Relaxed structures: InAlO3

One point defect at a time was put into InAlO3: Al vacancy; Al-on-In antisite; In interstitial. The perfect cell has 35 atoms. Its lattice was held, and the atoms relaxed.

A neutral Al vacancy in InAlO3 (R3m), 35-atom cell, spin-polarized, relaxed in PBE:
{"group": "R3", "cell": {"a": 8.666, "c": 18.141}, "sites": [["Al", "9b", 0.0353, 0.806, 0.9717], ["Al", "9b", 0.1452, 0.4362, 0.3073], ["In", "3a", 0, 0, 0.8088], ["In", "9b", 0.0481, 0.8118, 0.473], ["In", "9b", 0.1463, 0.431, 0.8066], ["O", "3a", 0, 0, 0.1929], ["O", "3a", 0, 0, 0.4197], ["O", "3a", 0, 0, 0.9711], ["O", "9b", 0.0421, 0.8108, 0.6388], ["O", "9b", 0.0425, 0.8043, 0.8669], ["O", "9b", 0.0497, 0.8054, 0.0755], ["O", "9b", 0.1053, 0.3784, 0.9724], ["O", "9b", 0.1369, 0.4213, 0.2021], ["O", "9b", 0.1414, 0.4301, 0.4124]]}

A neutral Al-on-In antisite in InAlO3 (R3m), 35-atom cell, relaxed in PBE:
{"group": "R3", "cell": {"a": 8.666, "c": 18.141}, "sites": [["Al", "3a", 0, 0, 0.4498], ["Al", "3a", 0, 0, 0.9494], ["Al", "9b", 0.0484, 0.814, 0.1147], ["Al", "9b", 0.1449, 0.4315, 0.4499], ["In", "9b", 0.0526, 0.8084, 0.617], ["In", "9b", 0.142, 0.4234, 0.9499], ["O", "3a", 0, 0, 0.12], ["O", "3a", 0, 0, 0.3445], ["O", "3a", 0, 0, 0.554], ["O", "9b", 0.0443, 0.8312, 0.0075], ["O", "9b", 0.048, 0.8055, 0.7788], ["O", "9b", 0.0489, 0.8089, 0.2216], ["O", "9b", 0.1392, 0.4256, 0.1156], ["O", "9b", 0.1441, 0.4281, 0.343], ["O", "9b", 0.1614, 0.4521, 0.5557]]}

A neutral In interstitial in InAlO3 (R3m), 35-atom cell, spin-polarized, relaxed in PBE:
36
Lattice="-4.9133 0.9456 6.047 -3.2755 -3.7823 -6.047 1.6378 -4.7278 6.047" pbc="T T T"
In -2.81 -5.927 -2.341
O -3.053 -3.764 -2.289
Al -5.993 -3.926 -0.573
O -4.729 -2.528 -0.597
O -3.012 -7.016 -0.491
O -1.448 -2.9 -0.511
O -4.387 -4.881 -0.428
Al -3.212 -3.498 -0.428
In 0.088 -1.934 1.105
O -1.686 -0.739 1.228
O -6.2 -3.634 1.308
O -3.063 -3.664 1.4
O -1.437 -6.702 1.662
In -4.738 -4.728 2.314
In -3.145 -1.839 2.502
In -1.545 -4.662 2.61
In -3.124 -7.559 2.677
In -6.339 -1.874 2.776
O -3.226 -5.582 3.546
O -4.745 -2.988 3.612
O -1.63 -2.801 3.687
O -3.037 -0.068 3.65
O 0.053 -5.566 3.758
O -5.008 -4.961 5.407
Al -4.928 -3.076 5.435
Al -0.035 -5.082 5.485
O -1.82 -4.608 5.519
Al -3.278 -5.553 5.557
O -3.434 -1.998 5.634
O -4.534 0.665 5.566
Al -1.681 -2.786 5.653
Al -6.212 -6.124 6.011
O -4.885 -3.208 7.323
O -1.546 -2.897 7.537
O -3.233 -5.6 7.564
In -3.162 -3.712 8.696
